Hexagonal Ni2Cu3Co3 from first principles

Ni2Cu3Co3 was modelled from Ir2Cu3Al3 (P-6m2; itself made from IrAl3 by substitution) by replacing Ir by Pt, then replacing Pt by Ni, then replacing Al by Co.

How was it computed?
Structure relaxed by PBE in the program VASP. Relaxed separately: the machine-learned potential PET-OMat-S.

Computing times, on virtual CPUs of a shared server
Method | k-points | One run
PBE (VASP) | 10×10×5 | 4 min on 4 CPUs
PET-OMat-S | n/a | under 1 s on 1 CPU
One run is the wall time to compute the 8-atom cell from scratch, at fixed geometry with those k-points, plus any analysis of its bands, orbitals and charges, which differs between methods.

A machine-learned potential finds that this structure, once disturbed, distorts and gains at least 151 meV per atom. The density of states is a broadened average over interpolated bands, and can be 20% or more from the value at the Fermi level itself. The spins were started parallel, and another order may lie lower.

Where are the atoms?
data_Ni2Cu3Co3
_symmetry_space_group_name_H-M 'P-6m2'
_symmetry_Int_Tables_number 187
_cell_length_a 3.99
_cell_length_b 3.99
_cell_length_c 7.12
_cell_angle_alpha 90
_cell_angle_beta 90
_cell_angle_gamma 120
loop_
_atom_site_label
_atom_site_fract_x
_atom_site_fract_y
_atom_site_fract_z
Co1 0.3333 0.6667 0.5
Co2 0 0 0.1621
Cu1 0.3333 0.6667 0
Cu2 0.6667 0.3333 0.3311
Ni1 0.6667 0.3333 0
Ni2 0 0 0.5

What does the calculation predict?
Formation energy (eV/atom): PBE gives 0.343, PET-OMat-S gives 0.337
Spin moment per atom (μB): PBE gives 0.80
Volume per atom (Å³): PBE gives 12.27, PET-OMat-S gives 12.17
Bulk modulus (GPa): PET-OMat-S gives 150
Density of states at E_F (states/eV per atom): PBE gives 1.64

It has no band gap in PBE, and the states at the Fermi level are mainly Co d and Ni d. Local-orbital LDA in the program CP2K has no result, as it didn't converge within the allowed steps.

What is known of its stability?
At 0 K, PET-OMat-S finds it unstable, with imaginary vibration at the zone centre (down to 72i cm⁻¹). In PBE it is unstable against its elements.